Relaxed structures: GaSb

In GaSb, every Sb atom was replaced by N, P or As. Each began in the structure of GaSb, and the atoms and the lattice relaxed within its symmetry.

GaSb (P63mc), relaxed in PW91 (GPAW):
{"group": "P6_3mc", "cell": {"a": 4.373, "c": 7.21}, "sites": [["Ga", "2b", "1/3", "2/3", 0.0005], ["Sb", "2b", "1/3", "2/3", 0.3744]]}

GaN (P63mc), relaxed in PW91 (GPAW):
{"group": "P6_3mc", "cell": {"a": 3.25, "c": 5.288}, "sites": [["Ga", "2b", "1/3", "2/3", 0.999], ["N", "2b", "1/3", "2/3", 0.3759]]}

GaP (P63mc), relaxed in PW91 (GPAW):
{"group": "P6_3mc", "cell": {"a": 3.905, "c": 6.432}, "sites": [["Ga", "2b", "1/3", "2/3", 0.0004], ["P", "2b", "1/3", "2/3", 0.3745]]}

GaAs (P63mc), relaxed in PW91 (GPAW):
{"group": "P6_3mc", "cell": {"a": 4.061, "c": 6.69}, "sites": [["As", "2b", "1/3", "2/3", 0.3745], ["Ga", "2b", "1/3", "2/3", 0.0004]]}

GaAs (P63mc), relaxed in LDA (CP2K):
{"group": "P6_3mc", "cell": {"a": 3.962, "c": 6.531}, "sites": [["As", "2b", "1/3", "2/3", 0.3744], ["Ga", "2b", "1/3", "2/3", 0.0005]]}
